Relaxed structures: HfTiO4

In HfTiO4, every Ti atom was replaced by V, Zr or Sn. Each began in the structure of HfTiO4, and the atoms and the lattice relaxed within its symmetry.

HfTiO4 (R-3m), unstable to distortion according to a learned potential, relaxed in PBEsol (VASP):
{"group": "R-3m", "cell": {"a": 3.491, "c": 16.791}, "sites": [["Hf", "3a", 0, 0, 0], ["O", "6c", 0, 0, 0.129], ["O", "6c", 0, 0, 0.3778], ["Ti", "3b", 0, 0, 0.5]]}

HfZrO4 (R-3m), held on the lattice of HfTiO4, relaxed in PBEsol (VASP):
{"group": "R-3m", "cell": {"a": 3.491, "c": 16.791}, "sites": [["Hf", "3a", 0, 0, 0], ["O", "6c", 0, 0, 0.1249], ["O", "6c", 0, 0, 0.3736], ["Zr", "3b", 0, 0, 0.5]]}
